Relaxed structures: CdGa2SiO6

One point defect at a time was put into CdGa2SiO6: O vacancy (next to 3 Si); Ga-on-Si antisite; Cd vacancy. The perfect cell has 40 atoms. Its lattice was held, and the atoms relaxed.

CdGa2SiO6 (P-3m1), relaxed in r2SCAN+rVV10:
{"group": "P-3m1", "cell": {"a": 2.988, "c": 14.372}, "sites": [["Cd", "1b", 0, 0, 0.5], ["Ga", "2d", "1/3", "2/3", 0.2785], ["O", "2c", 0, 0, 0.2301], ["O", "2d", "1/3", "2/3", 0.0565], ["O", "2d", "1/3", "2/3", 0.4015], ["Si", "1a", 0, 0, 0]]}

A neutral O vacancy (next to 3 Si) in CdGa2SiO6 (P-3m1), 40-atom cell, relaxed in r2SCAN:
{"group": "P3m1", "cell": {"a": 5.988, "c": 14.732}, "sites": [["Cd", "1b", "1/3", "2/3", 0.4999], ["Cd", "3d", 0.3331, 0.1666, 0.5], ["Ga", "1a", 0, 0, 0.7162], ["Ga", "1c", "2/3", "1/3", 0.2842], ["Ga", "3d", 0.0001, 0.5, 0.7165], ["Ga", "3d", 0.1667, 0.3334, 0.2833], ["O", "1a", 0, 0, 0.5963], ["O", "1b", "1/3", "2/3", 0.2358], ["O", "1b", "1/3", "2/3", 0.7639], ["O", "1c", "2/3", "1/3", 0.0542], ["O", "1c", "2/3", "1/3", 0.404], ["O", "3d", 0.0001, 0.5001, 0.5965], ["O", "3d", 0.0059, 0.5029, 0.9458], ["O", "3d", 0.1612, 0.3225, 0.0549], ["O", "3d", 0.1667, 0.3333, 0.4033], ["O", "3d", 0.3331, 0.1665, 0.7638], ["O", "3d", 0.334, 0.167, 0.2362], ["Si", "1b", "1/3", "2/3", 0.9973], ["Si", "3d", 0.3362, 0.1681, 0.0005]]}

A neutral O vacancy (next to 3 Si) in CdGa2SiO6 (P-3m1), 40-atom cell, relaxed in PBEsol:
{"group": "P3m1", "cell": {"a": 5.984, "c": 15.01}, "sites": [["Cd", "1b", "1/3", "2/3", 0.5003], ["Cd", "3d", 0.3332, 0.1666, 0.5004], ["Ga", "1a", 0, 0, 0.7124], ["Ga", "1c", "2/3", "1/3", 0.2885], ["Ga", "3d", 0, 0.5, 0.7127], ["Ga", "3d", 0.1667, 0.3334, 0.2879], ["O", "1a", 0, 0, 0.5942], ["O", "1b", "1/3", "2/3", 0.2398], ["O", "1b", "1/3", "2/3", 0.7606], ["O", "1c", "2/3", "1/3", 0.0535], ["O", "1c", "2/3", "1/3", 0.4067], ["O", "3d", 0.0001, 0.5, 0.5944], ["O", "3d", 0.003, 0.5015, 0.9453], ["O", "3d", 0.1621, 0.3242, 0.053], ["O", "3d", 0.1667, 0.3334, 0.4063], ["O", "3d", 0.333, 0.1665, 0.7606], ["O", "3d", 0.3338, 0.1669, 0.2402], ["Si", "1b", "1/3", "2/3", 0.9967], ["Si", "3d", 0.338, 0.169, 0.9997]]}

A neutral O vacancy (next to 3 Si) in CdGa2SiO6 (P-3m1), 40-atom cell, relaxed in r2SCAN+rVV10:
{"group": "P3m1", "cell": {"a": 5.976, "c": 14.372}, "sites": [["Cd", "1b", "1/3", "2/3", 0.4999], ["Cd", "3d", 0.3331, 0.1665, 0.5001], ["Ga", "1a", 0, 0, 0.7211], ["Ga", "1c", "2/3", "1/3", 0.2795], ["Ga", "3d", 0.0001, 0.5, 0.7216], ["Ga", "3d", 0.1667, 0.3334, 0.2784], ["O", "1a", 0, 0, 0.5983], ["O", "1b", "1/3", "2/3", 0.2297], ["O", "1b", "1/3", "2/3", 0.77], ["O", "1c", "2/3", "1/3", 0.0551], ["O", "1c", "2/3", "1/3", 0.4022], ["O", "3d", 0.0001, 0.5001, 0.5986], ["O", "3d", 0.0055, 0.5028, 0.9442], ["O", "3d", 0.1615, 0.323, 0.056], ["O", "3d", 0.1667, 0.3334, 0.4013], ["O", "3d", 0.3329, 0.1665, 0.77], ["O", "3d", 0.3341, 0.1671, 0.2303], ["Si", "1b", "1/3", "2/3", 0.9966], ["Si", "3d", 0.3357, 0.1678, 0.0003]]}

A neutral Ga-on-Si antisite in CdGa2SiO6 (P-3m1), 40-atom cell, spin-polarized, relaxed in r2SCAN:
{"group": "P-3m1", "cell": {"a": 5.988, "c": 14.732}, "sites": [["Cd", "1b", 0, 0, 0.5], ["Cd", "3f", 0, 0.5, 0.5], ["Ga", "1a", 0, 0, 0], ["Ga", "2d", "1/3", "2/3", 0.2813], ["Ga", "6i", 0.1667, 0.3334, 0.7178], ["O", "2c", 0, 0, 0.2379], ["O", "2d", "1/3", "2/3", 0.0656], ["O", "2d", "1/3", "2/3", 0.4035], ["O", "6i", 0.0006, 0.5003, 0.7612], ["O", "6i", 0.1666, 0.3332, 0.596], ["O", "6i", 0.1809, 0.3618, 0.9447], ["Si", "3e", 0, 0.5, 0]]}

A neutral Ga-on-Si antisite in CdGa2SiO6 (P-3m1), 40-atom cell, spin-polarized, relaxed in PBEsol (doubtful):
{"group": "P-3m1", "cell": {"a": 5.984, "c": 15.01}, "sites": [["Cd", "1b", 0, 0, 0.5], ["Cd", "3f", 0, 0.5, 0.5], ["Ga", "1a", 0, 0, 0], ["Ga", "2d", "1/3", "2/3", 0.2859], ["Ga", "6i", 0.1667, 0.3334, 0.7135], ["O", "2c", 0, 0, 0.2413], ["O", "2d", "1/3", "2/3", 0.0643], ["O", "2d", "1/3", "2/3", 0.406], ["O", "6i", 0.0004, 0.5002, 0.7581], ["O", "6i", 0.1666, 0.3332, 0.5937], ["O", "6i", 0.1807, 0.3614, 0.9451], ["Si", "3e", 0, 0.5, 0]]}

A neutral Cd vacancy in CdGa2SiO6 (P-3m1), 40-atom cell, spin-polarized, relaxed in r2SCAN:
{"group": "P-3m1", "cell": {"a": 5.988, "c": 14.732}, "sites": [["Cd", "3f", 0, 0.5, 0.5], ["Ga", "2d", "1/3", "2/3", 0.28], ["Ga", "6i", 0.1672, 0.3343, 0.7121], ["O", "2c", 0, 0, 0.2411], ["O", "2d", "1/3", "2/3", 0.0556], ["O", "2d", "1/3", "2/3", 0.401], ["O", "6i", 0.0035, 0.5018, 0.7624], ["O", "6i", 0.1668, 0.3336, 0.945], ["O", "6i", 0.1669, 0.3338, 0.5917], ["Si", "1a", 0, 0, 0], ["Si", "3e", 0, 0.5, 0]]}

A neutral Cd vacancy in CdGa2SiO6 (P-3m1), 40-atom cell, spin-polarized, relaxed in PBEsol:
{"group": "P-3m1", "cell": {"a": 5.984, "c": 15.01}, "sites": [["Cd", "3f", 0, 0.5, 0.5], ["Ga", "2d", "1/3", "2/3", 0.2843], ["Ga", "6i", 0.1672, 0.3345, 0.7074], ["O", "2c", 0, 0, 0.2453], ["O", "2d", "1/3", "2/3", 0.0549], ["O", "2d", "1/3", "2/3", 0.4037], ["O", "6i", 0.0037, 0.5019, 0.7583], ["O", "6i", 0.1656, 0.3312, 0.5888], ["O", "6i", 0.1669, 0.3337, 0.9454], ["Si", "1a", 0, 0, 0], ["Si", "3e", 0, 0.5, 0]]}

A neutral Cd vacancy in CdGa2SiO6 (P-3m1), 40-atom cell, spin-polarized, relaxed in r2SCAN+rVV10:
{"group": "P-3m1", "cell": {"a": 5.976, "c": 14.372}, "sites": [["Cd", "3f", 0, 0.5, 0.5], ["Ga", "2d", "1/3", "2/3", 0.2746], ["Ga", "6i", 0.167, 0.3341, 0.7166], ["O", "2c", 0, 0, 0.2352], ["O", "2d", "1/3", "2/3", 0.0571], ["O", "2d", "1/3", "2/3", 0.3986], ["O", "6i", 0.004, 0.502, 0.7682], ["O", "6i", 0.1661, 0.3322, 0.5933], ["O", "6i", 0.1668, 0.3337, 0.9436], ["Si", "1a", 0, 0, 0], ["Si", "3e", 0, 0.5, 0]]}
